Relaxed structures: TaN

Films of TaN with (10-11) faces were cut to different thicknesses. Each has the bulk's composition, and bare surfaces. The in-plane lattice was held at the bulk's, and all atoms relaxed.

The (10-11) surface of TaN (P-62m), 4.9 Å film, relaxed in PBEsol (VASP):
12
Lattice="5.1858 0 0 -2.5929 5.3439 0 0 0 17.3425" pbc="T T F"
N 3.618 2.138 6.578
Ta 2.614 0.548 7.222
N 0.569 3.868 7.374
Ta 2.576 3.58 7.482
Ta 0.04 1.853 7.855
N -1.637 5.237 8.336
N 3.549 0.738 9.006
Ta 0.04 4.122 9.487
Ta 2.576 2.395 9.86
N 0.569 2.107 9.968
Ta 0.021 0.083 10.121
N -1.568 3.837 10.764

The (10-11) surface of TaN (P-62m), 7.3 Å film, relaxed in PBEsol (VASP):
18
Lattice="5.1858 0 0 -2.5929 5.3439 0 0 0 19.7732" pbc="T T F"
N 3.574 2.189 6.598
Ta 2.622 0.549 7.16
N 0.589 3.818 7.432
Ta 2.597 3.677 7.473
Ta 0.024 1.807 7.825
N -1.595 5.219 8.405
N 3.606 0.723 8.942
Ta -0.004 4.241 9.49
N 0.535 2.202 9.887
Ta 2.565 2.202 9.887
Ta -0.004 0.163 10.283
N -1.58 3.681 10.831
N 0.998 4.529 11.368
Ta 0.024 2.597 11.948
N 0.589 0.586 12.341
Ta 2.597 0.727 12.3
Ta 2.622 3.856 12.613
N 3.574 2.215 13.176

The (10-11) surface of TaN (P-62m), 9.7 Å film, relaxed in PBEsol (VASP):
24
Lattice="5.1858 0 0 -2.5929 5.3439 0 0 0 22.204" pbc="T T F"
N 3.577 2.195 6.595
Ta 2.631 0.553 7.161
N 0.584 3.818 7.422
Ta 2.593 3.674 7.483
Ta 0.022 1.801 7.818
N -1.593 5.221 8.404
N 3.611 0.732 8.949
Ta -0.003 4.243 9.473
N 0.543 2.2 9.885
Ta 2.576 2.213 9.882
Ta 0.001 0.162 10.281
N -1.576 3.684 10.843
N 1.017 4.493 11.361
Ta 0.001 2.671 11.923
N 0.543 0.633 12.319
Ta 2.576 0.62 12.322
Ta 2.59 3.934 12.731
N 3.611 2.101 13.255
N 1 2.956 13.8
Ta 0.022 1.032 14.386
Ta 0 4.504 14.721
N -2.009 4.359 14.782
Ta 2.631 2.28 15.043
N 3.577 0.638 15.609
